Hexagonal Ti4C2AsP from first principles

This crystal was built from Ti4C2SbP (P-6m2) by replacing Sb by As.

We optimised the atoms and lattice with plane-wave r2SCAN in our DFT code, keeping the symmetry. For comparison we relaxed it with PBEsol (our DFT code).

Computing times, on virtual CPUs of a shared AMD EPYC server
Method | k-points | One run
r2SCAN (our DFT code) | 14×14×3 | 70 s on 1 CPU
PBEsol (our DFT code) | 14×14×3 | 39 s on 1 CPU
r2SCAN-L (VASP) | 14×14×3 | not given
SCAN (VASP) | 14×14×3 | not given
HISS (our DFT code) | 11×11×3 | 63 s on 4 CPUs
HSE06 (our DFT code) | 11×11×3 | 58 s on 4 CPUs
One run is the wall time to compute the 8-atom cell from scratch, at fixed geometry with those k-points, plus any analysis of its bands, orbitals and charges, which differs between methods.

The formation energy's elemental references include diamond-cubic C and orthorhombic P. The resistivity is only the part that phonons cause in a perfect, ordered crystal, by the Boltzmann equation with harmonic phonons and no thermal expansion. In tests, half of 74 compounds measured 1.1 to 2 times r2SCAN's value, or 1.2 to 2.1 times PBEsol's, in part from their defects. A quarter measured more, carbides often several times as much, and a few about a third less than was computed. With a mean free path under about 3 nm a real metal's resistivity begins to saturate. That is left out, and may be why PBEsol puts titanium's and vanadium's about 25% high. Vanadium's is 60% high in r2SCAN, which makes its coupling too strong. The mean over directions is the inverse of the mean conductivity, and is near a polycrystal's value.

{"space_group": "P-6m2 (No. 187)", "abc_angstrom": [3.2, 3.2, 11.665], "angles": [90, 90, 120], "sites": [["C", "2h", 0.3333, 0.6667, 0.2551], ["P", "1b", 0, 0, 0.5], ["Ti", "2i", 0.6667, 0.3333, 0.3554], ["Ti", "2g", 0, 0, 0.1583], ["As", "1e", 0.6667, 0.3333, 0]]}

Property | Method and value
Formation energy (eV/atom) | r2SCAN gives −1.106, PBEsol gives −1.050
Volume per atom (Å³) | r2SCAN gives 12.93, PBEsol gives 12.57
Resistivity from phonons at 300 K (mean over directions), in μΩ cm | r2SCAN gives 54.8, PBEsol gives 40.1
Bulk modulus (GPa) | PBEsol gives 189

It has no band gap in r2SCAN, and the states at the Fermi level are mainly Ti d. It has none in HISS or HSE06 either.

At 0 K, r2SCAN finds no imaginary vibration in a supercell of 400 atoms.